Relaxed structures: TaW2MoAs6

One point defect at a time was put into TaW2MoAs6: W vacancy (6-fold site); Ta-on-W antisite (6-fold site). The perfect cell has 30 atoms. Its lattice was held, and the atoms relaxed.

A neutral W vacancy (6-fold site) in TaW2MoAs6 (Cm), 30-atom cell, relaxed in r2SCAN:
29
Lattice="-6.6593 -5.0112 -0.0249 6.6593 -5.0112 0.0249 1.2214 -5.0112 7.9833" pbc="T T T"
As 1.385 -6.708 0.351
As -5.219 -5.011 0.365
As 1.385 -3.314 0.351
Ta -2.748 -8.352 1.047
Ta 3.911 -6.682 1.072
Ta -2.681 -5.011 1.085
As -0.409 -5.011 2.42
As -0.529 -8.357 2.493
As 6.131 -6.676 2.518
W 1.311 -10.022 2.995
As 3.308 -8.377 3.03
As -3.351 -6.656 3.005
W 1.327 -6.718 2.998
As 3.212 -5.011 3.009
W 1.327 -3.305 2.998
W -0.077 -11.625 4.986
As -2.082 -10.022 5.024
W -0.077 -8.42 4.986
As 4.694 -8.364 5.121
As -1.965 -6.67 5.096
As -4.975 -8.316 5.447
As 1.789 -10.022 5.49
As 1.685 -6.718 5.472
Mo 3.921 -10.022 6.915
Mo -2.775 -8.361 6.873
Mo 3.885 -6.673 6.898
As -0.222 -11.686 7.559
As 6.427 -10.022 7.588
As -0.222 -8.359 7.559

A neutral W vacancy (6-fold site) in TaW2MoAs6 (Cm), 30-atom cell, relaxed in PBEsol:
29
Lattice="-6.6302 -4.9135 -0.0387 6.6302 -4.9135 0.0387 1.2327 -4.9135 7.9589" pbc="T T T"
As 1.341 -6.576 0.367
As -5.236 -4.914 0.358
As 1.341 -3.251 0.367
Ta -2.752 -8.187 1.034
Ta 3.878 -6.554 1.072
Ta -2.693 -4.914 1.061
As -0.455 -4.914 2.409
As -0.556 -8.197 2.472
As 6.074 -6.543 2.511
W 1.314 -9.827 2.986
As 3.303 -8.21 3.042
W 1.315 -6.582 2.994
As -3.327 -6.53 3.003
As 3.208 -4.914 3.009
W 1.315 -3.245 2.994
W -0.054 -11.4 4.965
As -2.06 -9.827 5
W -0.054 -8.254 4.965
As 4.716 -8.22 5.111
As -1.914 -6.521 5.072
As -4.922 -8.192 5.435
As 1.829 -9.827 5.481
As 1.708 -6.549 5.474
Mo -2.735 -8.194 6.848
Mo 3.932 -9.827 6.908
Mo 3.895 -6.547 6.887
As -0.167 -11.457 7.519
As 6.45 -9.827 7.537
As -0.167 -8.197 7.519

A neutral Ta-on-W antisite (6-fold site) in TaW2MoAs6 (Cm), 30-atom cell, relaxed in r2SCAN:
30
Lattice="-6.6593 -5.0112 -0.0249 6.6593 -5.0112 0.0249 1.2214 -5.0112 7.9833" pbc="T T T"
As -5.255 -5.011 0.348
As 1.39 -6.686 0.359
As 1.39 -3.336 0.359
Ta -2.74 -8.341 1.037
Ta -2.724 -5.011 1.041
Ta 3.919 -6.693 1.062
As -0.522 -8.363 2.49
As 6.138 -6.67 2.515
As -0.504 -5.011 2.458
W 1.31 -10.022 3
As 3.267 -8.352 2.998
As -3.393 -6.682 2.973
W 1.303 -6.709 2.982
As 3.239 -5.011 2.983
W 1.303 -3.314 2.982
W -0.05 -11.665 4.993
As -2.038 -10.022 5.024
W -0.05 -8.38 4.993
As -2.043 -6.707 5.045
Ta -0.081 -5.011 5.005
As 4.616 -8.327 5.07
As 1.774 -10.022 5.512
As -4.895 -8.336 5.473
As 1.764 -6.697 5.498
Mo 3.926 -10.022 6.93
Mo -2.74 -8.356 6.896
Mo 3.919 -6.678 6.92
As -0.19 -11.688 7.578
As 6.482 -10.022 7.647
As -0.19 -8.357 7.578

A neutral Ta-on-W antisite (6-fold site) in TaW2MoAs6 (Cm), 30-atom cell, relaxed in PBEsol:
30
Lattice="-6.6302 -4.9135 -0.0387 6.6302 -4.9135 0.0387 1.2327 -4.9135 7.9589" pbc="T T T"
As -5.267 -4.914 0.343
As 1.35 -6.555 0.37
As 1.35 -3.272 0.37
Ta -2.74 -8.18 1.022
Ta -2.725 -4.914 1.024
Ta 3.89 -6.56 1.061
As -0.54 -4.914 2.44
As -0.554 -8.199 2.474
As 6.076 -6.541 2.513
W 1.301 -9.827 2.992
As 3.259 -8.19 3
As -3.371 -6.551 2.961
W 1.295 -6.573 2.976
As 3.235 -4.914 2.988
W 1.295 -3.254 2.976
W -0.034 -11.443 4.977
As -2.019 -9.827 5.004
W -0.034 -8.212 4.977
As -2.024 -6.572 5.021
Ta -0.054 -4.914 4.983
As 4.606 -8.169 5.06
As 1.813 -9.827 5.503
As -4.823 -8.173 5.454
As 1.808 -6.568 5.493
Mo 3.935 -9.827 6.916
Mo -2.699 -8.192 6.87
Mo 3.931 -6.548 6.908
As -0.137 -11.462 7.543
As -0.137 -8.193 7.543
As 6.505 -9.827 7.62
